Computed properties of Ti3Mo3Al4 (Amm2)

Ti3Mo3Al4 was derived from Ti3Mo3Ga4 (Amm2; itself made from Nb3Ga2 by substitution) by replacing Ga by Al.

How was it computed?
We optimised the atoms and lattice with plane-wave PBEsol in VASP, keeping the symmetry. For comparison we relaxed it with the machine-learned potential PET-MAD-S 1.6.

Computing times, on virtual CPUs of a shared server
Method | k-points | One run
PBEsol (VASP) | 10×5×5 | not given
r2SCAN (GPAW) | 10×5×5 | 3.1 min on 8 CPUs
PET-MAD-S 1.6 | n/a | under 1 s on 1 CPU
One run is the wall time to compute the 10-atom cell from scratch, at fixed geometry with those k-points, plus any analysis of its bands, orbitals and charges, which differs between methods.

The density of states is a broadened average over interpolated bands, and can be 20% or more from the value at the Fermi level itself.

Where are the atoms?
The crystal is orthorhombic (Amm2). Its primitive cell in POSCAR format:
Ti3Mo3Al4
1.0
3.3443 0 0
0 4.8106 4.8156
0 -4.8106 4.8156
Ti Al Mo
3 4 3
Direct
0 0.5016 0.9988
0 0.9988 0.5016
0.5 0.3286 0.3286
0 0.8714 0.8714
0 0.6311 0.3731
0 0.3731 0.6311
0 0.1259 0.1259
0.5 0.6733 0.6733
0.5 0.8262 0.1701
0.5 0.1701 0.8262

What does the calculation predict?
Method | Formation energy (eV/atom) | Volume per atom (Å³) | Bulk modulus (GPa) | Density of states at E_F (states/eV per atom)
PBEsol | −0.233 | 15.49 | n/a | 0.43
PET-MAD-S 1.6 | −0.265 | 15.84 | 150 | n/a

It has no band gap in PBEsol, and the states at the Fermi level are mainly Ti d and Mo d.

What is known of its stability?
At 0 K, PET-MAD-S 1.6 finds it unstable, with imaginary vibration in a supercell of 20 atoms (down to 39i cm⁻¹).